Relaxed structures: TiSi

Films of TiSi with (100) faces were cut to different thicknesses. Each has the bulk's composition, and bare surfaces. The in-plane lattice was held at the bulk's, and all atoms relaxed.

The (100) surface of TiSi (Pnma), 16.1 Å film, relaxed in PBEsol (Quantum ESPRESSO):
20
Lattice="3.6205 0 0 0 4.9622 0 0 0 28.1872" pbc="T T F"
Ti 0.905 0.554 6.83
Si 0.905 3.097 7.166
Si 2.715 1.786 7.937
Ti 2.715 4.339 8.767
Ti 0.905 1.83 9.73
Si 0.905 4.238 10.573
Si 2.715 0.715 11.15
Ti 2.715 3.113 12.002
Ti 0.905 0.644 12.961
Si 0.905 3.205 13.804
Si 2.715 1.757 14.384
Ti 2.715 4.318 15.227
Ti 0.905 1.849 16.186
Si 0.905 4.247 17.037
Si 2.715 0.725 17.614
Ti 2.715 3.132 18.457
Ti 0.905 0.624 19.42
Si 0.905 3.176 20.25
Si 2.715 1.865 21.021
Ti 2.715 4.408 21.357
